Relaxed structures: MgZn4Te5

In MgZn4Te5, one Zn atom in 12 (site 1 of 2) was replaced by Al, Ga or Cd. All runs used one cell of 30 atoms, in which the atoms and the lattice relaxed.

Al substituting for Zn (site 1 of 2) in MgZn4Te5 (I-4m2), 1 in 12, relaxed in r2SCAN:
30
Lattice="4.374 4.407 0 8.7504 -4.4094 0 2.187 2.2035 -15.5597" pbc="T T T"
Mg 8.733 0.009 -15.527
Mg 4.374 4.407 -15.506
Mg 8.765 4.395 -15.527
Te 4.371 2.195 -13.844
Te 8.749 2.202 -13.833
Te 13.127 2.209 -13.844
Zn 2.187 2.203 -12.313
Zn 6.561 2.203 -12.315
Zn 10.938 2.201 -12.315
Te 6.562 -0.001 -10.815
Te 10.94 -0.001 -10.815
Te 6.558 4.406 -10.815
Zn 4.372 -0.006 -9.308
Zn 8.753 0.003 -9.308
Zn 4.374 4.407 -9.304
Te 8.748 -2.202 -7.799
Te 4.376 2.2 -7.799
Te 8.749 2.202 -7.797
Zn 2.187 2.203 -6.308
Zn 6.559 2.178 -6.296
Zn 10.939 2.226 -6.296
Te 2.202 -0.005 -4.777
Te 6.562 -0.001 -4.764
Te 10.922 0.002 -4.777
Zn 4.394 -0.046 -3.23
Zn 8.731 0.043 -3.23
Al 4.374 4.407 -3.183
Te 8.753 -2.14 -1.693
Te 4.371 2.137 -1.693
Te 8.749 2.202 -1.705

Al substituting for Zn (site 1 of 2) in MgZn4Te5 (I-4m2), 1 in 12, relaxed in PBEsol:
30
Lattice="4.3423 4.3674 0 8.6887 -4.3715 0 2.1712 2.1837 -15.4846" pbc="T T T"
Mg 8.668 0.007 -15.45
Mg 8.705 4.356 -15.45
Mg 4.342 4.367 -15.427
Te 4.34 2.174 -13.754
Te 13.033 2.189 -13.754
Te 8.687 2.182 -13.746
Zn 2.171 2.184 -12.241
Zn 6.514 2.183 -12.244
Zn 10.859 2.18 -12.244
Te 6.516 -0.002 -10.754
Te 10.862 -0.003 -10.754
Te 6.511 4.366 -10.754
Zn 4.341 -0.006 -9.26
Zn 8.69 0.002 -9.26
Zn 4.342 4.367 -9.256
Te 8.686 -2.185 -7.762
Te 4.345 2.18 -7.762
Te 8.687 2.182 -7.76
Zn 2.171 2.184 -6.282
Zn 6.513 2.157 -6.271
Zn 10.86 2.206 -6.271
Te 2.197 -0.005 -4.766
Te 6.516 -0.002 -4.75
Te 10.834 0.001 -4.766
Zn 4.364 -0.043 -3.23
Zn 8.667 0.039 -3.23
Al 4.342 4.367 -3.187
Te 8.691 -2.124 -1.698
Te 4.34 2.12 -1.698
Te 8.687 2.182 -1.714

Ga substituting for Zn (site 1 of 2) in MgZn4Te5 (I-4m2), 1 in 12, relaxed in r2SCAN:
30
Lattice="4.3845 4.3856 0 8.7699 -4.3865 0 2.1923 2.1928 -15.5864" pbc="T T T"
Mg 8.748 0.017 -15.558
Mg 8.791 4.368 -15.558
Mg 4.385 4.386 -15.527
Te 4.379 2.179 -13.851
Te 13.16 2.206 -13.851
Te 8.77 2.192 -13.837
Zn 2.192 2.193 -12.337
Zn 6.574 2.195 -12.335
Zn 10.965 2.189 -12.335
Te 6.577 0 -10.828
Te 10.966 -0.004 -10.83
Te 6.573 4.389 -10.83
Zn 4.381 0.005 -9.326
Zn 8.773 -0.006 -9.326
Zn 4.385 4.386 -9.326
Te 8.761 -2.2 -7.812
Te 4.393 2.2 -7.812
Te 8.77 2.192 -7.828
Zn 2.192 2.193 -6.323
Zn 6.59 2.178 -6.31
Zn 10.949 2.207 -6.31
Te 2.278 -0.001 -4.819
Te 6.577 0 -4.776
Te 10.877 0.001 -4.819
Zn 4.412 -0.031 -3.248
Zn 8.743 0.03 -3.248
Ga 4.385 4.386 -3.21
Te 8.77 2.192 -1.716
Te 8.771 -2.079 -1.643
Te 4.383 2.078 -1.643

Ga substituting for Zn (site 1 of 2) in MgZn4Te5 (I-4m2), 1 in 12, relaxed in PBEsol:
30
Lattice="4.3496 4.3501 0 8.7007 -4.3516 0 2.1748 2.1751 -15.4999" pbc="T T T"
Mg 8.678 0.017 -15.472
Mg 8.722 4.332 -15.472
Mg 4.35 4.35 -15.438
Te 4.345 2.159 -13.757
Te 13.055 2.19 -13.757
Te 8.7 2.174 -13.743
Zn 2.175 2.175 -12.258
Zn 6.521 2.177 -12.256
Zn 10.878 2.171 -12.256
Te 6.525 -0.001 -10.76
Te 10.879 -0.005 -10.762
Te 6.521 4.353 -10.762
Zn 4.346 0.005 -9.271
Zn 8.704 -0.006 -9.271
Zn 4.35 4.35 -9.27
Te 8.692 -2.183 -7.768
Te 4.358 2.181 -7.768
Te 8.7 2.174 -7.783
Zn 2.175 2.175 -6.292
Zn 6.537 2.16 -6.278
Zn 10.863 2.188 -6.278
Te 2.257 -0.002 -4.798
Te 6.525 -0.001 -4.759
Te 10.793 0 -4.798
Zn 4.378 -0.03 -3.242
Zn 8.673 0.029 -3.242
Ga 4.35 4.35 -3.203
Te 8.703 -2.067 -1.654
Te 4.347 2.065 -1.654
Te 8.7 2.174 -1.725

Cd substituting for Zn (site 1 of 2) in MgZn4Te5 (I-4m2), 1 in 12, relaxed in r2SCAN:
30
Lattice="4.3855 4.3848 0 8.7702 -4.3842 0 2.1927 2.1924 -15.5938" pbc="T T T"
Mg 8.744 0.019 -15.563
Mg 8.797 4.366 -15.563
Mg 4.385 4.385 -15.528
Te 4.381 2.176 -13.854
Te 13.16 2.209 -13.854
Te 8.771 2.193 -13.838
Zn 2.193 2.192 -12.344
Zn 6.574 2.196 -12.339
Zn 10.967 2.189 -12.339
Te 6.578 0 -10.834
Te 10.967 -0.005 -10.835
Te 6.574 4.39 -10.835
Zn 4.382 0.009 -9.332
Zn 8.774 -0.008 -9.332
Zn 4.385 4.385 -9.33
Te 8.759 -2.2 -7.819
Te 4.397 2.201 -7.819
Te 8.771 2.193 -7.841
Zn 2.193 2.192 -6.335
Zn 6.596 2.18 -6.315
Zn 10.945 2.205 -6.315
Te 2.295 0.001 -4.84
Te 6.578 0 -4.782
Te 10.861 0 -4.84
Zn 4.414 -0.028 -3.252
Zn 8.742 0.028 -3.252
Cd 4.385 4.385 -3.21
Te 8.771 2.193 -1.72
Te 8.77 -2.06 -1.62
Te 4.386 2.061 -1.62

Cd substituting for Zn (site 1 of 2) in MgZn4Te5 (I-4m2), 1 in 12, relaxed in PBEsol:
30
Lattice="4.3504 4.3497 0 8.6995 -4.3484 0 2.1752 2.1748 -15.503" pbc="T T T"
Mg 8.67 0.019 -15.475
Mg 8.73 4.332 -15.475
Mg 4.35 4.35 -15.437
Te 4.347 2.158 -13.756
Te 13.054 2.193 -13.756
Te 8.7 2.175 -13.742
Zn 2.175 2.175 -12.262
Zn 6.522 2.179 -12.257
Zn 10.879 2.172 -12.257
Te 6.525 0.001 -10.765
Te 10.879 -0.004 -10.765
Te 6.521 4.355 -10.765
Zn 4.347 0.009 -9.274
Zn 8.703 -0.007 -9.274
Zn 4.35 4.35 -9.272
Te 8.689 -2.181 -7.773
Te 4.361 2.182 -7.773
Te 8.7 2.175 -7.794
Zn 2.175 2.175 -6.299
Zn 6.541 2.164 -6.281
Zn 10.859 2.187 -6.281
Te 2.271 0.001 -4.815
Te 6.525 0.001 -4.763
Te 10.779 0 -4.815
Zn 4.378 -0.026 -3.247
Zn 8.672 0.027 -3.247
Cd 4.35 4.35 -3.193
Te 8.7 2.175 -1.732
Te 8.699 -2.042 -1.627
Te 4.351 2.043 -1.627
